Relaxed structures: HfTaPt10

Biaxial strain was applied to HfTaPt10 in the (001) plane. Positive strain is tensile. Indices refer to the conventional cell of the ordered crystal (C2/m). The atoms and the rest of the lattice relaxed, so that the only stress is the imposed one.

HfTaPt10 (C2/m), relaxed in HSEsol:
{"group": "C2/m", "cell": {"a": 7.811, "b": 7.973, "c": 6.194, "beta": 108.35}, "sites": [["Hf", "2a", 0, 0, 0], ["Pt", "4e", 0.25, 0.25, 0], ["Pt", "4i", 0.1675, 0.5, 0.6826], ["Pt", "4i", 0.1723, 0, 0.6773], ["Pt", "8j", 0.0832, 0.2518, 0.3322], ["Ta", "2b", 0, 0.5, 0]]}

HfTaPt10 (C2/m), -1% biaxial strain in the (001) plane, relaxed in r2SCAN:
{"group": "C2/m", "cell": {"a": 7.817, "b": 7.961, "c": 6.322, "beta": 107.97}, "sites": [["Hf", "2a", 0, 0, 0], ["Pt", "4e", 0.25, 0.25, 0], ["Pt", "4i", 0.1681, 0.5, 0.6834], ["Pt", "4i", 0.1723, 0, 0.6783], ["Pt", "8j", 0.0832, 0.2515, 0.3326], ["Ta", "2b", 0, 0.5, 0]]}

HfTaPt10 (C2/m), -1% biaxial strain in the (001) plane, relaxed in PBEsol:
{"group": "C2/m", "cell": {"a": 7.778, "b": 7.903, "c": 6.29, "beta": 107.98}, "sites": [["Hf", "2a", 0, 0, 0], ["Pt", "4e", 0.25, 0.25, 0], ["Pt", "4i", 0.1681, 0.5, 0.6815], ["Pt", "4i", 0.1716, 0, 0.6769], ["Pt", "8j", 0.0832, 0.2515, 0.3328], ["Ta", "2b", 0, 0.5, 0]]}

HfTaPt10 (C2/m), -1% biaxial strain in the (001) plane, relaxed in HSE06:
{"group": "C2/m", "cell": {"a": 7.796, "b": 7.959, "c": 6.302, "beta": 107.98}, "sites": [["Hf", "2a", 0, 0, 0], ["Pt", "4e", 0.25, 0.25, 0], ["Pt", "4i", 0.1677, 0.5, 0.6834], ["Pt", "4i", 0.1726, 0, 0.6782], ["Pt", "8j", 0.0832, 0.2515, 0.3326], ["Ta", "2b", 0, 0.5, 0]]}

HfTaPt10 (C2/m), -2% biaxial strain in the (001) plane, relaxed in r2SCAN:
{"group": "C2/m", "cell": {"a": 7.738, "b": 7.88, "c": 6.387, "beta": 107.59}, "sites": [["Hf", "2a", 0, 0, 0], ["Pt", "4e", 0.25, 0.25, 0], ["Pt", "4i", 0.1683, 0.5, 0.6834], ["Pt", "4i", 0.1722, 0, 0.6786], ["Pt", "8j", 0.0834, 0.2512, 0.3334], ["Ta", "2b", 0, 0.5, 0]]}

HfTaPt10 (C2/m), -2% biaxial strain in the (001) plane, relaxed in PBEsol:
{"group": "C2/m", "cell": {"a": 7.7, "b": 7.824, "c": 6.353, "beta": 107.6}, "sites": [["Hf", "2a", 0, 0, 0], ["Pt", "4e", 0.25, 0.25, 0], ["Pt", "4i", 0.1683, 0.5, 0.6816], ["Pt", "4i", 0.1715, 0, 0.6773], ["Pt", "8j", 0.0834, 0.2512, 0.3336], ["Ta", "2b", 0, 0.5, 0]]}

HfTaPt10 (C2/m), -2% biaxial strain in the (001) plane, relaxed in HSE06:
{"group": "C2/m", "cell": {"a": 7.717, "b": 7.879, "c": 6.371, "beta": 107.58}, "sites": [["Hf", "2a", 0, 0, 0], ["Pt", "4e", 0.25, 0.25, 0], ["Pt", "4i", 0.168, 0.5, 0.6834], ["Pt", "4i", 0.1726, 0, 0.6785], ["Pt", "8j", 0.0834, 0.2512, 0.3335], ["Ta", "2b", 0, 0.5, 0]]}

HfTaPt10 (C2/m), -3% biaxial strain in the (001) plane, relaxed in r2SCAN:
{"group": "C2/m", "cell": {"a": 7.659, "b": 7.8, "c": 6.455, "beta": 107.22}, "sites": [["Hf", "2a", 0, 0, 0], ["Pt", "4e", 0.25, 0.25, 0], ["Pt", "4i", 0.1685, 0.5, 0.6834], ["Pt", "4i", 0.1722, 0, 0.679], ["Pt", "8j", 0.0836, 0.2509, 0.3343], ["Ta", "2b", 0, 0.5, 0]]}

HfTaPt10 (C2/m), -3% biaxial strain in the (001) plane, relaxed in PBEsol:
{"group": "C2/m", "cell": {"a": 7.621, "b": 7.744, "c": 6.419, "beta": 107.24}, "sites": [["Hf", "2a", 0, 0, 0], ["Pt", "4e", 0.25, 0.25, 0], ["Pt", "4i", 0.1685, 0.5, 0.6817], ["Pt", "4i", 0.1714, 0, 0.6777], ["Pt", "8j", 0.0836, 0.251, 0.3345], ["Ta", "2b", 0, 0.5, 0]]}

HfTaPt10 (C2/m), -3% biaxial strain in the (001) plane, relaxed in HSE06:
{"group": "C2/m", "cell": {"a": 7.639, "b": 7.798, "c": 6.443, "beta": 107.21}, "sites": [["Hf", "2a", 0, 0, 0], ["Pt", "4e", 0.25, 0.25, 0], ["Pt", "4i", 0.1682, 0.5, 0.6833], ["Pt", "4i", 0.1725, 0, 0.6788], ["Pt", "8j", 0.0835, 0.2509, 0.3342], ["Ta", "2b", 0, 0.5, 0]]}

HfTaPt10 (C2/m), -3% biaxial strain in the (001) plane, relaxed in HSEsol:
{"group": "C2/m", "cell": {"a": 7.577, "b": 7.734, "c": 6.399, "beta": 107.19}, "sites": [["Hf", "2a", 0, 0, 0], ["Pt", "4e", 0.25, 0.25, 0], ["Pt", "4i", 0.1682, 0.5, 0.6825], ["Pt", "4i", 0.1721, 0, 0.6782], ["Pt", "8j", 0.0836, 0.2509, 0.3345], ["Ta", "2b", 0, 0.5, 0]]}

HfTaPt10 (C2/m), -3% biaxial strain in the (001) plane, other dimensions held, relaxed in r2SCAN:
{"group": "C2/m", "cell": {"a": 7.659, "b": 7.8, "c": 6.239, "beta": 107.85}, "sites": [["Hf", "2a", 0, 0, 0], ["Pt", "4e", 0.25, 0.25, 0], ["Pt", "4i", 0.1681, 0.5, 0.6806], ["Pt", "4i", 0.1711, 0, 0.6762], ["Pt", "8j", 0.0833, 0.2512, 0.3332], ["Ta", "2b", 0, 0.5, 0]]}

HfTaPt10 (C2/m), -3% biaxial strain in the (001) plane, other dimensions held, relaxed in PBEsol:
{"group": "C2/m", "cell": {"a": 7.621, "b": 7.744, "c": 6.21, "beta": 107.85}, "sites": [["Hf", "2a", 0, 0, 0], ["Pt", "4e", 0.25, 0.25, 0], ["Pt", "4i", 0.1681, 0.5, 0.6793], ["Pt", "4i", 0.1706, 0, 0.6754], ["Pt", "8j", 0.0833, 0.2512, 0.3333], ["Ta", "2b", 0, 0.5, 0]]}

HfTaPt10 (C2/m), -3% biaxial strain in the (001) plane, other dimensions held, relaxed in HSE06:
{"group": "C2/m", "cell": {"a": 7.639, "b": 7.798, "c": 6.216, "beta": 107.87}, "sites": [["Hf", "2a", 0, 0, 0], ["Pt", "4e", 0.25, 0.25, 0], ["Pt", "4i", 0.1678, 0.5, 0.6807], ["Pt", "4i", 0.1714, 0, 0.6762], ["Pt", "8j", 0.0834, 0.2512, 0.3332], ["Ta", "2b", 0, 0.5, 0]]}
